Relaxed structures from a DFT study of interstitial Al in Si2ON2 (Cmc21)

They can include metastable forms and reference structures, such as a clean host or a free molecule. Learned potentials proposed many of the starting structures, and made any amorphous part.

A periodic cell (AlN32O16Si32, charge +3), relaxed in r2SCAN:
81
Lattice="8.8846 -5.5009 0 -8.8846 -5.5009 0 0 -5.5009 -9.712" pbc="T T T"
Si -2.807 -7.397 -9.69
Si 2.809 -7.394 -9.689
O 0.001 -14.83 -9.528
Al 0.001 -12.799 -9.452
O -4.498 -12.514 -9.396
O 4.5 -12.511 -9.401
O 0 -9.903 -9.429
N -1.778 -11.825 -9.048
N 1.78 -11.822 -9.046
N -7.06 -11.651 -8.951
N 7.063 -11.654 -8.952
N -2.556 -14.438 -8.928
N 2.556 -14.433 -8.926
N -2.496 -8.944 -8.939
N 2.494 -8.94 -8.938
O -0.001 -12.393 -7.37
Si -1.612 -11.886 -7.255
Si 1.611 -11.883 -7.255
Si -2.834 -9.085 -7.253
Si 2.833 -9.083 -7.253
Si -5.961 -9.114 -7.233
Si 5.96 -9.117 -7.235
Si -1.551 -6.32 -7.242
Si 1.554 -6.318 -7.241
O 4.394 -9.451 -7.005
O -4.395 -9.448 -7.003
O 0.001 -6.64 -6.947
N -1.874 -10.359 -6.552
N 1.873 -10.356 -6.551
N -2.549 -13.084 -6.511
N 2.547 -13.081 -6.511
N -6.927 -10.321 -6.49
N 6.926 -10.323 -6.491
N -2.476 -7.576 -6.515
N 2.48 -7.573 -6.513
Si -1.564 -10.204 -4.841
Si 1.566 -10.202 -4.84
Si -5.961 -7.427 -4.819
Si -2.829 -7.433 -4.832
Si 2.832 -7.429 -4.831
Si 5.963 -7.429 -4.819
Si -1.56 -4.667 -4.816
Si 1.559 -4.664 -4.815
O 0.001 -9.879 -4.584
O -4.394 -7.076 -4.572
O 4.397 -7.072 -4.569
O -0.001 -4.284 -4.585
N -1.952 -11.707 -4.093
N 1.957 -11.704 -4.091
N -2.5 -8.964 -4.104
N 2.5 -8.959 -4.104
N 6.346 -8.951 -4.085
N -6.349 -8.947 -4.083
N -1.838 -6.222 -4.053
N 1.84 -6.218 -4.052
Si -2.881 -9.123 -2.442
Si 2.881 -9.121 -2.441
Si -1.593 -6.35 -2.37
Si 7.323 -6.352 -2.421
Si -7.319 -6.348 -2.421
Si 1.591 -6.348 -2.369
Si -2.888 -3.581 -2.413
Si 2.888 -3.578 -2.412
O 0.002 -12.181 -2.167
O -4.439 -9.437 -2.132
O 4.438 -9.433 -2.129
N -1.916 -10.325 -1.664
N 1.917 -10.322 -1.662
N -2.521 -7.608 -1.651
N 2.518 -7.606 -1.65
O -0.001 -6.743 -1.727
N -1.94 -4.826 -1.663
N 1.938 -4.824 -1.662
N -6.384 -7.574 -1.649
N 6.389 -7.578 -1.65
Si -2.991 -7.466 -0.011
Si 2.992 -7.463 -0.012
Si -7.29 -4.62 -0.002
Si -1.574 -4.639 -0.012
Si 1.573 -4.636 -0.011
Si 7.291 -4.623 -0.003

A periodic cell (AlN32O16Si32, charge +1), relaxed in r2SCAN:
81
Lattice="8.8846 -5.5009 0 -8.8846 -5.5009 0 0 -5.5009 -9.712" pbc="T T T"
O -0.018 -15.445 -9.459
O -4.429 -12.631 -9.459
O 4.407 -12.643 -9.455
O -0.013 -9.832 -9.477
N -2.478 -14.463 -8.965
N 2.438 -14.454 -8.964
N -6.92 -11.71 -8.968
N -1.924 -11.704 -8.956
N 1.906 -11.695 -8.956
N 6.894 -11.719 -8.968
N -2.522 -8.959 -8.965
N 2.497 -8.95 -8.966
Al -0.015 -14.366 -7.58
Si -1.604 -11.784 -7.27
Si 1.581 -11.776 -7.271
Si -6.021 -9.077 -7.295
Si -2.9 -9.081 -7.294
Si 2.871 -9.072 -7.293
Si 5.991 -9.084 -7.294
Si -1.603 -6.367 -7.3
Si 1.575 -6.361 -7.301
O -4.47 -9.404 -7.063
O -0.013 -6.635 -7.084
O 4.439 -9.4 -7.05
O -0.011 -11.889 -6.914
N -2.487 -13.081 -6.539
N 2.466 -13.072 -6.539
N -6.956 -10.332 -6.546
N -2.031 -10.316 -6.511
N 1.999 -10.306 -6.513
N 6.923 -10.34 -6.545
N -2.519 -7.583 -6.532
N 2.494 -7.573 -6.532
Si -1.588 -10.18 -4.859
Si 1.56 -10.171 -4.86
Si -6.034 -7.427 -4.859
Si -2.889 -7.442 -4.857
Si 2.865 -7.434 -4.857
Si 6.008 -7.434 -4.859
Si -1.597 -4.699 -4.851
Si 1.568 -4.692 -4.85
O -0.015 -4.361 -4.661
O -0.015 -9.837 -4.638
O -4.461 -7.108 -4.622
O 4.437 -7.104 -4.627
N -1.941 -11.703 -4.114
N 1.919 -11.693 -4.114
N 6.368 -8.953 -4.112
N -6.402 -8.943 -4.112
N -2.515 -8.945 -4.102
N 2.485 -8.936 -4.101
N -1.958 -6.204 -4.106
N 1.936 -6.194 -4.105
Si -2.888 -9.095 -2.439
Si 2.859 -9.088 -2.439
Si -7.328 -6.357 -2.446
Si -1.582 -6.35 -2.433
Si 7.301 -6.365 -2.445
Si 1.559 -6.342 -2.433
Si -2.89 -3.605 -2.437
Si 2.861 -3.596 -2.437
O -0.012 -12.184 -2.176
O -4.455 -9.425 -2.183
O 4.424 -9.429 -2.181
O -0.011 -6.67 -2.188
N -1.963 -10.349 -1.698
N 1.928 -10.339 -1.7
N -6.384 -7.582 -1.686
N -2.498 -7.594 -1.674
N 2.478 -7.585 -1.675
N 6.361 -7.593 -1.687
N -1.96 -4.841 -1.68
N 1.93 -4.832 -1.68
Si -2.858 -7.435 -0.007
Si 2.833 -7.431 -0.007
Si -7.287 -4.734 -0.043
Si -1.578 -4.682 -0.011
Si 1.553 -4.675 -0.01
Si 7.253 -4.741 -0.042
Si -2.908 -1.962 -0.018
Si 2.885 -1.952 -0.018

A periodic cell (AlN32O16Si32, charge -1), relaxed in r2SCAN:
81
Lattice="8.8846 -5.5009 0 -8.8846 -5.5009 0 0 -5.5009 -9.712" pbc="T T T"
Si -7.299 -10.226 -9.709
Si 7.292 -10.226 -9.709
O -4.403 -12.615 -9.483
O 4.396 -12.612 -9.478
O -0.005 -9.808 -9.532
O -0.003 -15.69 -9.39
Al 0 -12.875 -9.161
N -2.495 -14.457 -8.969
N 2.486 -14.456 -8.97
N -1.884 -11.69 -8.971
N 1.871 -11.693 -8.978
N -2.536 -8.955 -8.967
N 2.527 -8.956 -8.968
N -6.852 -11.706 -8.949
N 6.846 -11.706 -8.949
Si -6.042 -9.063 -7.286
Si -2.867 -9.117 -7.281
Si 2.856 -9.119 -7.281
Si 6.031 -9.064 -7.285
Si -1.588 -6.349 -7.302
Si 1.579 -6.349 -7.302
Si -1.231 -11.871 -7.147
Si 1.215 -11.873 -7.144
O -0.004 -6.67 -7.106
O -4.46 -9.367 -7.027
O 4.449 -9.37 -7.025
N -2.397 -13.082 -6.546
N 2.385 -13.081 -6.547
N -6.944 -10.337 -6.546
N -1.899 -10.321 -6.548
N 1.886 -10.323 -6.549
N 6.935 -10.337 -6.545
N -2.487 -7.594 -6.541
N 2.478 -7.594 -6.542
O -0.009 -11.97 -5.931
Si -1.534 -10.181 -4.867
Si 1.523 -10.18 -4.868
Si -6.063 -7.416 -4.891
Si -2.893 -7.445 -4.883
Si 2.884 -7.447 -4.884
Si 6.054 -7.417 -4.89
Si -1.583 -4.684 -4.876
Si 1.576 -4.683 -4.876
O -4.472 -7.135 -4.692
O 4.463 -7.139 -4.692
O -0.003 -4.411 -4.618
O -0.005 -9.741 -4.492
N -2.003 -11.654 -4.075
N 1.992 -11.654 -4.077
N -6.417 -8.926 -4.111
N -2.506 -8.94 -4.118
N 2.495 -8.94 -4.119
N 6.41 -8.927 -4.11
N -2.003 -6.18 -4.122
N 1.997 -6.18 -4.123
Si -1.598 -6.319 -2.464
Si 1.591 -6.319 -2.466
Si -2.86 -9.084 -2.448
Si 2.851 -9.085 -2.449
Si -7.311 -6.331 -2.435
Si 7.3 -6.331 -2.433
Si -2.88 -3.573 -2.448
Si 2.872 -3.572 -2.449
O -0.003 -6.584 -2.298
O -0.005 -12.172 -2.214
O -4.44 -9.398 -2.205
O 4.43 -9.401 -2.207
N -1.942 -10.321 -1.67
N 1.933 -10.322 -1.671
N -6.383 -7.574 -1.672
N -2.495 -7.569 -1.695
N 2.49 -7.568 -1.697
N 6.372 -7.574 -1.672
N -1.969 -4.82 -1.688
N 1.96 -4.819 -1.69
Si -2.833 -7.428 -0.007
Si 2.827 -7.427 -0.01
Si -1.589 -4.664 -0.014
Si 1.579 -4.664 -0.016
Si -2.919 -1.945 -0.003
Si 2.912 -1.946 -0.004

A periodic cell (AlN32O16Si32, charge -3), relaxed in r2SCAN:
81
Lattice="8.8846 -5.5009 0 -8.8846 -5.5009 0 0 -5.5009 -9.712" pbc="T T T"
Si -1.602 -10.203 -9.676
Si 1.576 -10.202 -9.677
Si -2.809 -7.389 -9.708
Si 2.789 -7.39 -9.708
Si -7.365 -10.035 -9.617
Si 7.374 -10.042 -9.601
O -4.543 -12.44 -9.519
O 4.527 -12.417 -9.528
O -0.012 -9.902 -9.428
N -6.04 -8.967 -9.111
N 6.045 -8.971 -9.095
N -7.063 -11.677 -8.963
N -1.996 -11.711 -8.964
N 1.975 -11.711 -8.963
N 7.05 -11.686 -8.96
N -2.515 -8.928 -8.961
N 2.486 -8.926 -8.959
Al -0.001 -14.294 -8.031
Si -6.092 -9.084 -7.357
Si -1.447 -12.021 -7.29
Si 1.442 -12.003 -7.283
Si -2.902 -9.127 -7.278
Si 2.873 -9.119 -7.278
Si 6.053 -9.088 -7.346
Si -1.567 -6.319 -7.269
Si 1.548 -6.313 -7.27
O -4.476 -9.353 -7.033
O 4.445 -9.352 -7.031
O -0.009 -6.626 -6.902
N -2.011 -10.393 -6.561
N 1.993 -10.388 -6.56
N -2.555 -13.097 -6.496
N 2.542 -13.09 -6.498
O -0.005 -11.802 -6.465
N -2.469 -7.612 -6.525
N 2.449 -7.607 -6.525
N -6.758 -10.421 -6.44
N 6.741 -10.419 -6.444
Si -1.572 -10.216 -4.913
Si 1.554 -10.214 -4.91
Si -2.848 -7.462 -4.853
Si 2.833 -7.458 -4.855
Si -1.61 -4.708 -4.852
Si 1.596 -4.707 -4.851
Si -6.001 -7.441 -4.844
Si 5.989 -7.439 -4.841
O -0.008 -4.38 -4.729
O -0.008 -9.829 -4.606
O -4.421 -7.145 -4.561
O 4.408 -7.143 -4.566
N -1.981 -11.69 -4.085
N 1.968 -11.69 -4.089
N -2.485 -8.97 -4.095
N 2.471 -8.967 -4.099
N -6.436 -8.938 -4.072
N 6.423 -8.938 -4.073
N -1.929 -6.214 -4.072
N 1.913 -6.213 -4.072
Si -2.888 -9.113 -2.416
Si 2.877 -9.109 -2.421
Si -1.584 -6.356 -2.401
Si 1.566 -6.355 -2.402
Si -7.303 -6.287 -2.413
Si 7.293 -6.285 -2.409
Si -2.837 -3.578 -2.411
Si 2.824 -3.581 -2.41
O -0.005 -12.088 -2.21
O -4.485 -9.396 -2.224
O 4.472 -9.39 -2.229
O -0.009 -6.671 -2.144
N -6.455 -7.589 -1.663
N -2.56 -7.566 -1.691
N 2.544 -7.563 -1.696
N 6.444 -7.588 -1.662
N -1.937 -4.835 -1.655
N 1.919 -4.834 -1.654
N 2.032 -10.351 -1.622
N -2.034 -10.348 -1.613
O 0.005 -9.374 -0.431
Si -2.995 -7.405 -0.023
Si 2.983 -7.398 -0.03

A periodic cell (AlN32O16Si32, charge -2, atomic moments summing to 0.3 μB), relaxed in r2SCAN:
81
Lattice="8.8846 -5.5009 0 -8.8846 -5.5009 0 0 -5.5009 -9.712" pbc="T T T"
Si -7.3 -10.222 -9.706
Si 7.292 -10.221 -9.706
Si -2.919 -7.457 -9.708
Si 2.91 -7.459 -9.709
O -0.004 -9.757 -9.601
O -4.404 -12.634 -9.491
O 4.395 -12.633 -9.488
O -0.004 -15.746 -9.373
Al -0.003 -12.976 -9.133
N -2.493 -14.454 -8.971
N 2.485 -14.455 -8.972
N -1.894 -11.69 -8.965
N 1.884 -11.692 -8.967
N -2.529 -8.963 -8.96
N 2.521 -8.964 -8.96
N -6.84 -11.705 -8.946
N 6.832 -11.704 -8.946
Si -2.87 -9.123 -7.272
Si 2.86 -9.125 -7.272
Si -6.058 -9.036 -7.282
Si 6.048 -9.035 -7.281
Si -1.592 -6.345 -7.301
Si 1.583 -6.346 -7.302
Si -1.156 -11.845 -7.172
Si 1.144 -11.847 -7.172
O -0.005 -6.669 -7.107
O -4.472 -9.349 -7.031
O 4.462 -9.35 -7.032
N -2.384 -13.058 -6.546
N 2.373 -13.059 -6.547
N -6.946 -10.33 -6.549
N -1.923 -10.32 -6.525
N 1.913 -10.323 -6.525
N 6.938 -10.329 -6.549
N -2.493 -7.588 -6.54
N 2.483 -7.589 -6.541
O -0.006 -11.985 -5.865
Si -1.531 -10.187 -4.867
Si 1.52 -10.188 -4.867
Si -6.076 -7.408 -4.901
Si -2.9 -7.446 -4.883
Si 2.891 -7.448 -4.883
Si 6.067 -7.408 -4.9
Si -1.586 -4.682 -4.879
Si 1.578 -4.683 -4.88
O -4.48 -7.146 -4.689
O 4.471 -7.149 -4.688
O -0.003 -4.425 -4.62
O -0.005 -9.736 -4.476
N -2.013 -11.647 -4.059
N 2.003 -11.649 -4.06
N -6.429 -8.92 -4.111
N -2.499 -8.935 -4.115
N 2.49 -8.937 -4.115
N 6.422 -8.919 -4.109
N -2.028 -6.169 -4.127
N 2.02 -6.171 -4.128
Si -2.864 -9.081 -2.451
Si 2.855 -9.083 -2.451
Si -1.599 -6.324 -2.473
Si 1.591 -6.324 -2.473
O -0.004 -6.588 -2.398
Si -7.307 -6.331 -2.427
Si 7.297 -6.33 -2.426
Si -2.872 -3.578 -2.449
Si 2.863 -3.578 -2.449
O -0.005 -12.163 -2.207
O -4.445 -9.405 -2.214
O 4.436 -9.406 -2.215
N -1.946 -10.318 -1.665
N 1.937 -10.32 -1.666
N -6.39 -7.582 -1.665
N -2.514 -7.563 -1.708
N 2.506 -7.564 -1.709
N 6.379 -7.581 -1.665
N -1.972 -4.829 -1.688
N 1.963 -4.83 -1.69
Si -2.823 -7.422 -0.011
Si 2.815 -7.423 -0.012
Si -1.576 -4.679 -0.008
Si 1.567 -4.679 -0.009

A periodic cell (AlN32O16Si32, atomic moments summing to 0.4 μB), relaxed in r2SCAN:
81
Lattice="8.8846 -5.5009 0 -8.8846 -5.5009 0 0 -5.5009 -9.712" pbc="T T T"
Si -1.587 -10.195 -9.707
O -0.011 -15.345 -9.455
O -4.465 -12.586 -9.485
O 4.438 -12.589 -9.487
O -0.012 -9.866 -9.473
N -2.584 -14.486 -9.022
N 2.56 -14.488 -9.026
N -6.97 -11.716 -8.97
N -1.951 -11.715 -8.959
N 1.927 -11.715 -8.969
N 6.94 -11.714 -8.966
N -2.52 -8.954 -8.96
N 2.496 -8.956 -8.964
Al -0.008 -14.03 -7.799
Si -1.61 -11.862 -7.261
Si 1.572 -11.879 -7.273
Si -6.056 -9.062 -7.304
Si -2.92 -9.1 -7.286
Si 2.889 -9.105 -7.289
Si 6.032 -9.062 -7.301
Si -1.598 -6.358 -7.283
Si 1.565 -6.359 -7.288
O -4.486 -9.424 -7.066
O 4.459 -9.414 -7.064
O -0.016 -6.662 -7.044
O -0.02 -11.868 -6.795
N -2.625 -13.041 -6.507
N 2.605 -13.042 -6.509
N -6.95 -10.341 -6.539
N -2.032 -10.338 -6.528
N 2 -10.348 -6.538
N 6.91 -10.346 -6.53
N -2.53 -7.586 -6.53
N 2.497 -7.588 -6.534
Si -1.588 -10.202 -4.881
Si 1.561 -10.206 -4.889
Si 2.828 -7.444 -4.852
Si -1.588 -4.679 -4.857
Si 1.56 -4.679 -4.861
Si -5.97 -7.431 -4.836
Si -2.856 -7.441 -4.846
Si 5.946 -7.431 -4.833
O -0.013 -9.883 -4.641
O -0.013 -4.31 -4.649
O -4.411 -7.111 -4.513
O 4.384 -7.113 -4.521
N -1.977 -11.704 -4.108
N 1.947 -11.707 -4.112
N -6.381 -8.954 -4.108
N -2.484 -8.951 -4.104
N 2.459 -8.955 -4.111
N 6.358 -8.952 -4.104
N -1.914 -6.198 -4.108
N 1.887 -6.2 -4.114
Si 2.851 -9.101 -2.451
Si -7.326 -6.364 -2.455
Si 7.299 -6.363 -2.451
Si -2.877 -9.099 -2.445
Si -1.578 -6.345 -2.428
Si 1.553 -6.344 -2.433
Si -2.891 -3.605 -2.431
Si 2.865 -3.606 -2.434
O -0.013 -12.19 -2.206
O -4.446 -9.432 -2.19
O 4.42 -9.433 -2.192
O -0.012 -6.673 -2.149
N -1.945 -10.348 -1.697
N 1.919 -10.349 -1.702
N -6.4 -7.595 -1.684
N -2.511 -7.587 -1.69
N 2.486 -7.588 -1.697
N 6.375 -7.596 -1.681
N -1.964 -4.84 -1.672
N 1.936 -4.84 -1.677
Si -2.9 -7.436 -0.024
Si 2.874 -7.438 -0.03
Si -7.277 -4.719 -0.038
Si 1.562 -4.695 0.001
Si 7.253 -4.718 -0.034
Si -2.881 -1.951 -0.01
Si 2.855 -1.952 -0.013

A periodic cell (AlN32O16Si32, charge +2, atomic moments summing to 0.5 μB), relaxed in r2SCAN:
81
Lattice="8.8846 -5.5009 0 -8.8846 -5.5009 0 0 -5.5009 -9.712" pbc="T T T"
O -4.42 -12.622 -9.459
O 4.393 -12.624 -9.457
O -0.013 -9.803 -9.496
O -0.014 -15.443 -9.199
N -2.464 -14.428 -8.965
N 2.436 -14.428 -8.965
N -6.908 -11.714 -8.976
N -1.925 -11.679 -8.97
N 1.899 -11.68 -8.971
N 6.88 -11.714 -8.975
N -2.54 -8.948 -8.967
N 2.515 -8.948 -8.967
Al -0.013 -14.826 -7.284
Si -1.594 -11.79 -7.292
Si 1.566 -11.79 -7.292
Si -2.914 -9.097 -7.297
Si 2.886 -9.097 -7.296
Si -6.011 -9.047 -7.314
Si 5.983 -9.046 -7.314
Si -1.601 -6.411 -7.327
Si 1.573 -6.411 -7.327
O -0.014 -6.699 -7.104
O -0.014 -12.06 -6.985
O -4.488 -9.464 -7.03
O 4.461 -9.464 -7.029
N -7.139 -10.263 -6.62
N 7.112 -10.263 -6.62
N -2.499 -13.067 -6.542
N 2.471 -13.067 -6.542
N -1.987 -10.308 -6.526
N 1.96 -10.309 -6.526
N -2.558 -7.569 -6.54
N 2.531 -7.569 -6.54
Si -1.582 -10.175 -4.859
Si 1.555 -10.175 -4.859
Si -6.026 -7.413 -4.86
Si -2.894 -7.437 -4.853
Si 2.867 -7.438 -4.854
Si 5.999 -7.412 -4.86
Si -1.596 -4.673 -4.836
Si 1.569 -4.674 -4.836
O -0.013 -4.289 -4.687
O -0.013 -9.841 -4.632
O -4.457 -7.087 -4.614
O 4.43 -7.088 -4.614
N -1.944 -11.692 -4.107
N 1.917 -11.692 -4.107
N -6.368 -8.948 -4.128
N -2.506 -8.936 -4.105
N 2.479 -8.936 -4.105
N 6.342 -8.948 -4.128
N -1.948 -6.185 -4.134
N 1.921 -6.186 -4.134
Si -2.859 -9.086 -2.434
Si 2.832 -9.087 -2.434
Si -7.337 -6.359 -2.438
Si 7.309 -6.359 -2.437
Si -1.584 -6.327 -2.443
Si 1.558 -6.327 -2.444
Si -2.921 -3.595 -2.44
Si 2.893 -3.595 -2.44
O -0.014 -12.217 -2.168
O -4.425 -9.436 -2.176
O 4.397 -9.437 -2.176
O -0.014 -6.642 -2.213
N -1.892 -10.32 -1.68
N 1.863 -10.32 -1.679
N -6.364 -7.576 -1.697
N -2.496 -7.573 -1.689
N 2.469 -7.573 -1.689
N 6.336 -7.577 -1.697
N -1.966 -4.819 -1.695
N 1.939 -4.819 -1.695
Si -2.85 -7.407 -0.023
Si 2.823 -7.408 -0.023
Si -7.287 -4.721 -0.01
Si -1.579 -4.66 -0.022
Si 1.553 -4.66 -0.022
Si 7.259 -4.721 -0.01
Si -2.931 -1.954 -0.028
Si 2.905 -1.954 -0.029

A periodic cell (AlN32O16Si32, charge -5), relaxed in r2SCAN:
81
Lattice="8.8846 -5.5009 0 -8.8846 -5.5009 0 0 -5.5009 -9.712" pbc="T T T"
Si 2.838 -13.016 -9.699
Si 1.657 -10.171 -9.692
Si 7.241 -10.172 -9.69
Si -2.831 -7.512 -9.7
O -0.048 -15.463 -9.52
O 4.446 -12.768 -9.526
O 0.062 -9.953 -9.527
N 2.316 -14.429 -8.976
N -6.972 -11.781 -9.036
N -1.906 -11.775 -9.039
N 2.036 -11.691 -8.961
N 6.852 -11.688 -8.96
N -2.304 -8.924 -8.978
N -2.534 -14.435 -8.944
N 2.555 -8.938 -8.948
Al -4.44 -11.068 -8.167
Si 1.622 -11.926 -7.304
Si -1.576 -11.842 -7.342
Si 2.874 -9.086 -7.294
Si 6.022 -9.083 -7.292
Si -1.613 -6.423 -7.303
Si 1.584 -6.345 -7.342
Si -5.818 -9.389 -7.243
Si -3.054 -9.385 -7.243
O 0.031 -12.207 -7.141
O -0.025 -6.704 -7.14
O 4.448 -9.387 -6.934
N -6.351 -7.668 -6.578
N -2.525 -7.668 -6.577
N -2.353 -13.143 -6.475
N 1.981 -10.386 -6.53
N 6.915 -10.385 -6.529
N -1.725 -10.338 -6.485
N 2.363 -7.646 -6.476
N 1.738 -4.841 -6.484
O -4.437 -9.231 -6.113
Si 1.641 -10.256 -4.855
Si -5.966 -7.544 -4.924
Si -2.91 -7.542 -4.922
Si 2.853 -7.459 -4.863
Si 6.044 -7.457 -4.863
Si -1.631 -4.754 -4.855
Si -1.48 -10.218 -4.836
Si 1.491 -4.72 -4.836
O 4.448 -7.127 -4.677
O 0.088 -9.933 -4.478
O -4.438 -7.126 -4.506
O -0.077 -4.436 -4.478
N 1.998 -11.767 -4.125
N -1.932 -11.722 -4.076
N -6.482 -8.974 -4.085
N -2.392 -8.971 -4.084
N 2.541 -8.982 -4.104
N 6.357 -8.979 -4.103
N -1.99 -6.263 -4.123
N 1.943 -6.225 -4.076
O -4.437 -9.533 -2.357
Si -2.867 -9.096 -2.44
Si 2.862 -9.111 -2.422
Si -7.244 -6.4 -2.433
Si -1.631 -6.398 -2.432
Si 1.559 -6.353 -2.41
Si 7.336 -6.35 -2.41
Si -2.853 -3.607 -2.422
Si 2.878 -3.597 -2.441
O 0.033 -12.19 -2.215
O 4.447 -9.347 -2.213
O -0.024 -6.687 -2.215
N -1.965 -10.352 -1.667
N 1.928 -10.353 -1.714
N -6.299 -7.602 -1.687
N -2.576 -7.601 -1.683
N 2.479 -7.599 -1.686
N 6.413 -7.595 -1.687
N 1.979 -4.854 -1.669
N -1.919 -4.849 -1.714
O -4.447 -5.874 -0.313
Si -5.561 -7.363 -0.011
Si -3.307 -7.373 -0.005
Si -7.333 -4.742 -0.014
Si -1.537 -4.736 -0.015

A periodic cell (AlN32O16Si32, charge -4, atomic moments summing to 0.5 μB), relaxed in r2SCAN:
81
Lattice="8.8846 -5.5009 0 -8.8846 -5.5009 0 0 -5.5009 -9.712" pbc="T T T"
Si 2.849 -12.995 -9.701
Si -7.297 -10.242 -9.704
Si -1.574 -10.239 -9.706
Si 1.626 -10.173 -9.693
Si 7.272 -10.17 -9.693
Si -2.835 -7.491 -9.703
O -0.012 -15.47 -9.489
O 4.449 -12.725 -9.518
O 0.026 -9.972 -9.496
N 2.388 -14.434 -8.952
N -6.873 -11.753 -8.981
N -2.007 -11.747 -8.981
N 2.015 -11.696 -8.962
N 6.881 -11.69 -8.963
N -2.366 -8.926 -8.955
N -2.513 -14.437 -8.949
N 2.528 -8.941 -8.949
Al -4.435 -11.115 -8.269
Si -1.571 -11.876 -7.323
Si 1.618 -11.911 -7.303
Si -3.075 -9.296 -7.25
Si 2.876 -9.097 -7.299
Si 6.02 -9.093 -7.299
Si -1.609 -6.409 -7.302
Si 1.579 -6.379 -7.322
Si -5.802 -9.3 -7.246
O 0.026 -12.193 -7.132
O -0.019 -6.695 -7.126
O 4.448 -9.412 -6.957
N 2.518 -13.158 -6.566
N -2.514 -7.654 -6.567
N -2.372 -13.155 -6.474
N -1.857 -10.377 -6.504
N 1.98 -10.387 -6.531
N 6.918 -10.384 -6.532
N 2.381 -7.657 -6.475
N 1.864 -4.879 -6.502
O -4.44 -9.181 -6.163
Si 1.615 -10.251 -4.861
Si -1.533 -10.224 -4.855
Si -5.974 -7.517 -4.904
Si -2.903 -7.514 -4.905
Si 2.854 -7.474 -4.855
Si 6.042 -7.471 -4.854
Si -1.604 -4.749 -4.862
Si 1.543 -4.726 -4.852
O 4.447 -7.156 -4.661
O 0.046 -9.931 -4.564
O -0.036 -4.433 -4.56
O -4.439 -7.093 -4.523
N 1.977 -11.756 -4.116
N -1.941 -11.726 -4.075
N -6.45 -8.974 -4.092
N -2.424 -8.971 -4.094
N 2.508 -8.986 -4.094
N 6.388 -8.984 -4.095
N -1.97 -6.253 -4.117
N 1.952 -6.229 -4.074
Si -2.869 -9.105 -2.438
Si 2.859 -9.115 -2.418
Si -7.246 -6.399 -2.422
Si -1.629 -6.397 -2.423
Si 1.554 -6.356 -2.409
Si 7.341 -6.352 -2.41
Si -2.849 -3.611 -2.42
Si 2.88 -3.607 -2.437
O -4.436 -9.545 -2.338
O 0.035 -12.188 -2.202
O 4.448 -9.334 -2.225
O -0.026 -6.686 -2.203
N 1.94 -10.358 -1.691
N -1.946 -10.349 -1.668
N -6.312 -7.614 -1.682
N -2.564 -7.611 -1.683
N 2.469 -7.605 -1.674
N 6.423 -7.601 -1.677
N -1.929 -4.854 -1.693
N 1.96 -4.853 -1.668
O -4.443 -5.902 -0.374
Si -5.556 -7.41 -0.025
Si -3.318 -7.412 -0.024

A periodic cell (AlN32O16Si32, charge +3), relaxed in r2SCAN:
81
Lattice="8.8846 -5.5009 0 -8.8846 -5.5009 0 0 -5.5009 -9.712" pbc="T T T"
Si -7.3 -10.175 -9.691
Si 7.273 -10.169 -9.69
O -4.454 -12.583 -9.454
O -0.011 -9.84 -9.483
O 4.424 -12.592 -9.447
O -0.012 -15.272 -9.046
N -2.524 -14.406 -8.964
N 2.496 -14.413 -8.962
N -6.959 -11.696 -8.979
N -1.935 -11.691 -8.982
N 1.906 -11.698 -8.982
N 6.927 -11.688 -8.979
N -2.507 -8.939 -8.967
N 2.487 -8.945 -8.967
Si -1.616 -11.892 -7.322
Si 1.583 -11.897 -7.322
Si -5.91 -9.057 -7.323
Si -2.822 -9.119 -7.296
Si 2.799 -9.125 -7.295
Si 5.885 -9.051 -7.324
Si -1.587 -6.376 -7.327
Si 1.558 -6.383 -7.326
Al -0.008 -14.704 -7.129
O -0.015 -12.694 -7.142
O -4.401 -9.506 -7.007
O 4.378 -9.509 -7.006
O -0.015 -6.625 -7.041
N -7.136 -10.194 -6.651
N 7.111 -10.187 -6.651
N -1.835 -10.362 -6.557
N 1.81 -10.368 -6.556
N -2.578 -13.077 -6.534
N 2.538 -13.087 -6.532
N -2.513 -7.572 -6.544
N 2.485 -7.578 -6.545
Si -2.851 -7.43 -4.859
Si 2.823 -7.436 -4.859
Si -1.61 -4.63 -4.855
Si 1.586 -4.636 -4.852
O -0.01 -4.138 -4.909
Si -1.565 -10.197 -4.846
Si 1.538 -10.201 -4.846
Si -5.976 -7.407 -4.839
Si 5.948 -7.402 -4.839
O -0.013 -9.874 -4.551
O -4.412 -7.064 -4.611
O 4.383 -7.07 -4.604
N -1.892 -6.159 -4.157
N 1.864 -6.166 -4.156
N -1.97 -11.696 -4.097
N 1.938 -11.703 -4.098
N -6.343 -8.943 -4.119
N -2.495 -8.942 -4.122
N 2.469 -8.948 -4.122
N 6.323 -8.936 -4.119
Si -2.846 -9.085 -2.439
Si 2.821 -9.092 -2.439
Si -7.34 -6.356 -2.423
Si -1.578 -6.314 -2.448
Si 1.551 -6.32 -2.447
Si 7.31 -6.35 -2.422
Si -2.934 -3.588 -2.427
Si 2.908 -3.593 -2.426
O -4.41 -9.441 -2.171
O 4.386 -9.447 -2.176
O 8.869 -6.728 -2.185
O -0.014 -6.644 -2.191
N -1.856 -10.296 -1.659
N 1.831 -10.303 -1.659
N -6.367 -7.574 -1.69
N -2.514 -7.556 -1.711
N 2.486 -7.563 -1.71
N 6.332 -7.567 -1.691
N -1.963 -4.81 -1.699
N 1.943 -4.818 -1.698
Si -2.895 -7.392 -0.049
Si 2.866 -7.4 -0.048
Si -1.575 -4.665 -0.028
Si 1.552 -4.67 -0.028
Si -2.902 -1.937 -0.019
Si 2.873 -1.941 -0.02
